Relaxed structures: Rh2In2Sn

Biaxial strain was applied to Rh2In2Sn in the (0001) plane. Positive strain is tensile. Indices refer to the conventional cell of the ordered crystal (P-3m1). The atoms and the rest of the lattice relaxed, so that the only stress is the imposed one.

Rh2In2Sn (P-3m1), relaxed in optB86b-vdW (VASP):
{"group": "P-3m1", "cell": {"a": 4.469, "c": 5.565}, "sites": [["In", "2d", "1/3", "2/3", 0.639], ["Rh", "2d", "1/3", "2/3", 0.1432], ["Sn", "1a", 0, 0, 0]]}

Rh2In2Sn (P-3m1), relaxed in mBEEF (VASP):
{"group": "P-3m1", "cell": {"a": 4.444, "c": 5.524}, "sites": [["In", "2d", "1/3", "2/3", 0.6398], ["Rh", "2d", "1/3", "2/3", 0.1431], ["Sn", "1a", 0, 0, 0]]}

Rh2In2Sn (P-3m1), relaxed in HSEsol (our DFT code):
{"group": "P-3m1", "cell": {"a": 4.403, "c": 5.499}, "sites": [["In", "2d", "1/3", "2/3", 0.6401], ["Rh", "2d", "1/3", "2/3", 0.1434], ["Sn", "1a", 0, 0, 0]]}

Rh2In2Sn (P-3m1), relaxed in BLYP (SIESTA):
{"group": "P-3m1", "cell": {"a": 4.641, "c": 5.741}, "sites": [["In", "2d", "1/3", "2/3", 0.6381], ["Rh", "2d", "1/3", "2/3", 0.1447], ["Sn", "1a", 0, 0, 0]]}

Rh2In2Sn (P-3m1), -3% biaxial strain in the (0001) plane, relaxed in r2SCAN (our DFT code):
{"group": "P-3m1", "cell": {"a": 4.325, "c": 5.734}, "sites": [["In", "2d", "1/3", "2/3", 0.6378], ["Rh", "2d", "1/3", "2/3", 0.1483], ["Sn", "1a", 0, 0, 0]]}

Rh2In2Sn (P-3m1), -3% biaxial strain in the (0001) plane, relaxed in PBEsol (our DFT code):
{"group": "P-3m1", "cell": {"a": 4.306, "c": 5.705}, "sites": [["In", "2d", "1/3", "2/3", 0.6371], ["Rh", "2d", "1/3", "2/3", 0.1472], ["Sn", "1a", 0, 0, 0]]}

Rh2In2Sn (P-3m1), -3% biaxial strain in the (0001) plane, relaxed in optB86b-vdW (VASP):
{"group": "P-3m1", "cell": {"a": 4.335, "c": 5.772}, "sites": [["In", "2d", "1/3", "2/3", 0.6368], ["Rh", "2d", "1/3", "2/3", 0.1487], ["Sn", "1a", 0, 0, 0]]}

Rh2In2Sn (P-3m1), -3% biaxial strain in the (0001) plane, relaxed in mBEEF (VASP):
{"group": "P-3m1", "cell": {"a": 4.311, "c": 5.689}, "sites": [["In", "2d", "1/3", "2/3", 0.6363], ["Rh", "2d", "1/3", "2/3", 0.1468], ["Sn", "1a", 0, 0, 0]]}

Rh2In2Sn (P-3m1), -3% biaxial strain in the (0001) plane, relaxed in HSE06 (our DFT code):
{"group": "P-3m1", "cell": {"a": 4.31, "c": 5.718}, "sites": [["In", "2d", "1/3", "2/3", 0.6381], ["Rh", "2d", "1/3", "2/3", 0.1476], ["Sn", "1a", 0, 0, 0]]}

Rh2In2Sn (P-3m1), -3% biaxial strain in the (0001) plane, relaxed in HSEsol (our DFT code):
{"group": "P-3m1", "cell": {"a": 4.271, "c": 5.667}, "sites": [["In", "2d", "1/3", "2/3", 0.6377], ["Rh", "2d", "1/3", "2/3", 0.1476], ["Sn", "1a", 0, 0, 0]]}

Rh2In2Sn (P-3m1), -3% biaxial strain in the (0001) plane, relaxed in BLYP (SIESTA):
{"group": "P-3m1", "cell": {"a": 4.501, "c": 6.01}, "sites": [["In", "2d", "1/3", "2/3", 0.6363], ["Rh", "2d", "1/3", "2/3", 0.1551], ["Sn", "1a", 0, 0, 0]]}

Rh2In2Sn (P-3m1), -1.5% biaxial strain in the (0001) plane, relaxed in r2SCAN (our DFT code):
{"group": "P-3m1", "cell": {"a": 4.392, "c": 5.625}, "sites": [["In", "2d", "1/3", "2/3", 0.6391], ["Rh", "2d", "1/3", "2/3", 0.1457], ["Sn", "1a", 0, 0, 0]]}

Rh2In2Sn (P-3m1), -1.5% biaxial strain in the (0001) plane, relaxed in PBEsol (our DFT code):
{"group": "P-3m1", "cell": {"a": 4.372, "c": 5.594}, "sites": [["In", "2d", "1/3", "2/3", 0.6383], ["Rh", "2d", "1/3", "2/3", 0.1445], ["Sn", "1a", 0, 0, 0]]}

Rh2In2Sn (P-3m1), -1.5% biaxial strain in the (0001) plane, relaxed in optB86b-vdW (VASP):
{"group": "P-3m1", "cell": {"a": 4.402, "c": 5.641}, "sites": [["In", "2d", "1/3", "2/3", 0.6382], ["Rh", "2d", "1/3", "2/3", 0.1452], ["Sn", "1a", 0, 0, 0]]}

Rh2In2Sn (P-3m1), -1.5% biaxial strain in the (0001) plane, relaxed in mBEEF (VASP):
{"group": "P-3m1", "cell": {"a": 4.378, "c": 5.586}, "sites": [["In", "2d", "1/3", "2/3", 0.6387], ["Rh", "2d", "1/3", "2/3", 0.1445], ["Sn", "1a", 0, 0, 0]]}

Rh2In2Sn (P-3m1), -1.5% biaxial strain in the (0001) plane, relaxed in HSE06 (our DFT code):
{"group": "P-3m1", "cell": {"a": 4.377, "c": 5.621}, "sites": [["In", "2d", "1/3", "2/3", 0.6396], ["Rh", "2d", "1/3", "2/3", 0.1453], ["Sn", "1a", 0, 0, 0]]}

Rh2In2Sn (P-3m1), -1.5% biaxial strain in the (0001) plane, relaxed in HSEsol (our DFT code):
{"group": "P-3m1", "cell": {"a": 4.337, "c": 5.57}, "sites": [["In", "2d", "1/3", "2/3", 0.6393], ["Rh", "2d", "1/3", "2/3", 0.1453], ["Sn", "1a", 0, 0, 0]]}

Rh2In2Sn (P-3m1), -1.5% biaxial strain in the (0001) plane, relaxed in BLYP (SIESTA):
{"group": "P-3m1", "cell": {"a": 4.571, "c": 5.849}, "sites": [["In", "2d", "1/3", "2/3", 0.6379], ["Rh", "2d", "1/3", "2/3", 0.1499], ["Sn", "1a", 0, 0, 0]]}

Rh2In2Sn (P-3m1), +1.5% biaxial strain in the (0001) plane, relaxed in r2SCAN (our DFT code):
{"group": "P-3m1", "cell": {"a": 4.526, "c": 5.493}, "sites": [["In", "2d", "1/3", "2/3", 0.6403], ["Rh", "2d", "1/3", "2/3", 0.1424], ["Sn", "1a", 0, 0, 0]]}

Rh2In2Sn (P-3m1), +1.5% biaxial strain in the (0001) plane, relaxed in PBEsol (our DFT code):
{"group": "P-3m1", "cell": {"a": 4.505, "c": 5.464}, "sites": [["In", "2d", "1/3", "2/3", 0.6393], ["Rh", "2d", "1/3", "2/3", 0.1408], ["Sn", "1a", 0, 0, 0]]}

Rh2In2Sn (P-3m1), +1.5% biaxial strain in the (0001) plane, relaxed in optB86b-vdW (VASP):
{"group": "P-3m1", "cell": {"a": 4.536, "c": 5.506}, "sites": [["In", "2d", "1/3", "2/3", 0.6392], ["Rh", "2d", "1/3", "2/3", 0.1414], ["Sn", "1a", 0, 0, 0]]}

Rh2In2Sn (P-3m1), +1.5% biaxial strain in the (0001) plane, relaxed in mBEEF (VASP):
{"group": "P-3m1", "cell": {"a": 4.511, "c": 5.467}, "sites": [["In", "2d", "1/3", "2/3", 0.6403], ["Rh", "2d", "1/3", "2/3", 0.1421], ["Sn", "1a", 0, 0, 0]]}

Rh2In2Sn (P-3m1), +1.5% biaxial strain in the (0001) plane, relaxed in HSE06 (our DFT code):
{"group": "P-3m1", "cell": {"a": 4.51, "c": 5.493}, "sites": [["In", "2d", "1/3", "2/3", 0.6406], ["Rh", "2d", "1/3", "2/3", 0.1417], ["Sn", "1a", 0, 0, 0]]}

Rh2In2Sn (P-3m1), +1.5% biaxial strain in the (0001) plane, relaxed in HSEsol (our DFT code):
{"group": "P-3m1", "cell": {"a": 4.469, "c": 5.442}, "sites": [["In", "2d", "1/3", "2/3", 0.6405], ["Rh", "2d", "1/3", "2/3", 0.1417], ["Sn", "1a", 0, 0, 0]]}

Rh2In2Sn (P-3m1), +1.5% biaxial strain in the (0001) plane, relaxed in BLYP (SIESTA):
{"group": "P-3m1", "cell": {"a": 4.71, "c": 5.678}, "sites": [["In", "2d", "1/3", "2/3", 0.6378], ["Rh", "2d", "1/3", "2/3", 0.1418], ["Sn", "1a", 0, 0, 0]]}

Rh2In2Sn (P-3m1), +3% biaxial strain in the (0001) plane, relaxed in r2SCAN (our DFT code):
{"group": "P-3m1", "cell": {"a": 4.593, "c": 5.446}, "sites": [["In", "2d", "1/3", "2/3", 0.6403], ["Rh", "2d", "1/3", "2/3", 0.1408], ["Sn", "1a", 0, 0, 0]]}

Rh2In2Sn (P-3m1), +3% biaxial strain in the (0001) plane, relaxed in PBEsol (our DFT code):
{"group": "P-3m1", "cell": {"a": 4.572, "c": 5.417}, "sites": [["In", "2d", "1/3", "2/3", 0.6391], ["Rh", "2d", "1/3", "2/3", 0.1391], ["Sn", "1a", 0, 0, 0]]}

Rh2In2Sn (P-3m1), +3% biaxial strain in the (0001) plane, relaxed in optB86b-vdW (VASP):
{"group": "P-3m1", "cell": {"a": 4.603, "c": 5.459}, "sites": [["In", "2d", "1/3", "2/3", 0.6391], ["Rh", "2d", "1/3", "2/3", 0.1397], ["Sn", "1a", 0, 0, 0]]}

Rh2In2Sn (P-3m1), +3% biaxial strain in the (0001) plane, relaxed in mBEEF (VASP):
{"group": "P-3m1", "cell": {"a": 4.578, "c": 5.421}, "sites": [["In", "2d", "1/3", "2/3", 0.6406], ["Rh", "2d", "1/3", "2/3", 0.141], ["Sn", "1a", 0, 0, 0]]}

Rh2In2Sn (P-3m1), +3% biaxial strain in the (0001) plane, relaxed in HSE06 (our DFT code):
{"group": "P-3m1", "cell": {"a": 4.577, "c": 5.447}, "sites": [["In", "2d", "1/3", "2/3", 0.6406], ["Rh", "2d", "1/3", "2/3", 0.14], ["Sn", "1a", 0, 0, 0]]}

Rh2In2Sn (P-3m1), +3% biaxial strain in the (0001) plane, relaxed in HSEsol (our DFT code):
{"group": "P-3m1", "cell": {"a": 4.535, "c": 5.396}, "sites": [["In", "2d", "1/3", "2/3", 0.6406], ["Rh", "2d", "1/3", "2/3", 0.14], ["Sn", "1a", 0, 0, 0]]}

Rh2In2Sn (P-3m1), +3% biaxial strain in the (0001) plane, relaxed in BLYP (SIESTA):
{"group": "P-3m1", "cell": {"a": 4.78, "c": 5.627}, "sites": [["In", "2d", "1/3", "2/3", 0.6368], ["Rh", "2d", "1/3", "2/3", 0.1391], ["Sn", "1a", 0, 0, 0]]}

Rh2In2Sn (P-3m1), +3% biaxial strain in the (0001) plane, other dimensions held, relaxed in r2SCAN (our DFT code):
{"group": "P-3m1", "cell": {"a": 4.593, "c": 5.551}, "sites": [["In", "2d", "1/3", "2/3", 0.6407], ["Rh", "2d", "1/3", "2/3", 0.1409], ["Sn", "1a", 0, 0, 0]]}

Rh2In2Sn (P-3m1), +3% biaxial strain in the (0001) plane, other dimensions held, relaxed in PBEsol (our DFT code):
{"group": "P-3m1", "cell": {"a": 4.572, "c": 5.521}, "sites": [["In", "2d", "1/3", "2/3", 0.6396], ["Rh", "2d", "1/3", "2/3", 0.1391], ["Sn", "1a", 0, 0, 0]]}

Rh2In2Sn (P-3m1), +3% biaxial strain in the (0001) plane, other dimensions held, relaxed in optB86b-vdW (VASP):
{"group": "P-3m1", "cell": {"a": 4.603, "c": 5.565}, "sites": [["In", "2d", "1/3", "2/3", 0.6395], ["Rh", "2d", "1/3", "2/3", 0.1398], ["Sn", "1a", 0, 0, 0]]}

Rh2In2Sn (P-3m1), +3% biaxial strain in the (0001) plane, other dimensions held, relaxed in mBEEF (VASP):
{"group": "P-3m1", "cell": {"a": 4.578, "c": 5.524}, "sites": [["In", "2d", "1/3", "2/3", 0.6409], ["Rh", "2d", "1/3", "2/3", 0.1407], ["Sn", "1a", 0, 0, 0]]}

Rh2In2Sn (P-3m1), +3% biaxial strain in the (0001) plane, other dimensions held, relaxed in HSE06 (our DFT code):
{"group": "P-3m1", "cell": {"a": 4.577, "c": 5.549}, "sites": [["In", "2d", "1/3", "2/3", 0.6413], ["Rh", "2d", "1/3", "2/3", 0.1401], ["Sn", "1a", 0, 0, 0]]}

Rh2In2Sn (P-3m1), +3% biaxial strain in the (0001) plane, other dimensions held, relaxed in HSEsol (our DFT code):
{"group": "P-3m1", "cell": {"a": 4.535, "c": 5.499}, "sites": [["In", "2d", "1/3", "2/3", 0.6412], ["Rh", "2d", "1/3", "2/3", 0.1401], ["Sn", "1a", 0, 0, 0]]}

Rh2In2Sn (P-3m1), +3% biaxial strain in the (0001) plane, other dimensions held, relaxed in BLYP (SIESTA):
{"group": "P-3m1", "cell": {"a": 4.78, "c": 5.743}, "sites": [["In", "2d", "1/3", "2/3", 0.6375], ["Rh", "2d", "1/3", "2/3", 0.1395], ["Sn", "1a", 0, 0, 0]]}
